Trigonal Sn2Pb3Se2Te3 from first principles

This crystal was modelled from Sn2Ge3Se2Te3 (R-3m; itself made from GeTe by substitution) by replacing Ge by Pb.

The geometry is from r2SCAN (VASP, 500 eV cutoff) under symmetry constraints. Single-point runs followed with the hybrid HSE06 (VASP). Values from PBEsol (VASP) and the machine-learned potential PET-OMat-S follow a separate relaxation.

Computing times, on virtual CPUs of a shared Intel Xeon server
Method | k-points | One run
r2SCAN (VASP) | 9×9×9 | 3 min on 12 CPUs
PBEsol (VASP) | 9×9×9 | 2.7 min on 8 CPUs
HSE06 (VASP) | 5×5×5 | 93 min on 16 CPUs
PET-OMat-S | n/a | under 1 s on 1 CPU
One run is the wall time to compute the 10-atom cell from scratch, at fixed geometry with those k-points, plus any analysis of its bands, orbitals and charges, which differs between methods.

Spin-orbit coupling is left out of the properties listed below, though the crystal holds Pb and Te.

The crystal is trigonal (R-3m). Its primitive cell in extended XYZ format, in Å:
10
Lattice="-4.4743 0 0 2.2371 -3.8749 0 2.2371 1.2916 18.2507" pbc="T T T"
Pb 2.237 -1.292 14.797
Pb -2.237 -1.292 3.454
Pb 0 0 0
Se 0 -2.583 1.735
Se 0 0 16.516
Sn 0 0 10.978
Sn 0 -2.583 7.273
Te 0 -2.583 12.82
Te 2.237 -1.292 9.125
Te 0 0 5.431

Sn has 6 Te at 3.17 to 3.18 Å.

Property | Method and value
Band gap (eV) | r2SCAN gives 0.35, HSE06 gives 0.47, PBEsol gives 0.04
Formation energy (eV/atom) | r2SCAN gives −0.474, PBEsol gives −0.403, PET-OMat-S gives −0.425
Volume per atom (Å³) | r2SCAN gives 31.64, PBEsol gives 30.44, PET-OMat-S gives 32.22
Bulk modulus (GPa) | PET-OMat-S gives 42
Harmonic-mean hole mass (m_e) | r2SCAN gives 0.12

In r2SCAN the valence edge is mainly Te p and Sn s; the conduction edge is mainly Pb p and Sn p.

At 0 K, PET-OMat-S finds a vibration that is very soft or unstable.